Crystal record: Ti3Mo2Ru5 (P4/mmm)

Ti3Mo2Ru5 was modelled from Nb3Mo2Ru5 (P4/mmm; itself made from NbRu by substitution) by replacing Nb by Ti.

How was it computed?
We optimised the atoms and lattice with plane-wave r2SCAN in our DFT code, keeping the symmetry. We then ran the hybrid HSE06 (our DFT code) on the result. For comparison we relaxed it with PBEsol (our DFT code).

Computing times, on virtual CPUs of a shared AMD EPYC server
Method | k-points | One run
r2SCAN (our DFT code) | 12×12×2 | 59 s on 1 CPU
r2SCAN (VASP) | 12×12×2 | not given
PBEsol (our DFT code) | 12×12×2 | 36 s on 1 CPU
OFR2 (VASP) | 12×12×2 | not given
HSE06 (our DFT code) | 11×11×2 | 40 s on 6 CPUs
One run is the wall time to compute the 10-atom cell from scratch, at fixed geometry with those k-points, plus any analysis of its bands, orbitals and charges, which differs between methods.

A machine-learned potential finds that this structure, once disturbed, distorts and gains at least 47 meV per atom. HSE06 tends to make a metal's bands too wide and its moments too large, so a GGA is often nearer to measurement. The density of states is a broadened average over interpolated bands, and can be 20% or more from the value at the Fermi level itself.

What does the calculation predict?
Property | Method and value
Formation energy (eV/atom) | r2SCAN gives −0.400, PBEsol gives −0.349
Volume per atom (Å³) | r2SCAN gives 14.50, PBEsol gives 14.24
Bulk modulus (GPa) | PBEsol gives 260
Density of states at E_F (states/eV per atom) | r2SCAN gives 0.67, HSE06 gives 0.54, PBEsol gives 0.68
Shear modulus (GPa) | PBEsol gives 108
Debye temperature from elasticity (K) | PBEsol gives 455

It has no band gap in r2SCAN, and the states at the Fermi level are mainly Ru d and Mo d. It has none in HSE06 either.

What is known of its stability?
At 0 K, PBEsol finds no imaginary vibration at the zone centre, though the machine-learned potential MACE-MPA-0 finds it unstable, with imaginary vibration in a supercell of 40 atoms (down to 97i cm⁻¹).

Where are the atoms?
The crystal is tetragonal (P4/mmm). Its primitive cell in extended XYZ format, in Å:
10
Lattice="2.9951 0 0 0 2.9951 0 0 0 16.1614" pbc="T T T"
Ti 0 0 11.194
Ti 0 0 4.967
Ti 0 0 8.081
Mo 0 0 14.42
Mo 0 0 1.741
Ru 1.498 1.498 12.698
Ru 1.498 1.498 0
Ru 1.498 1.498 3.464
Ru 1.498 1.498 6.527
Ru 1.498 1.498 9.635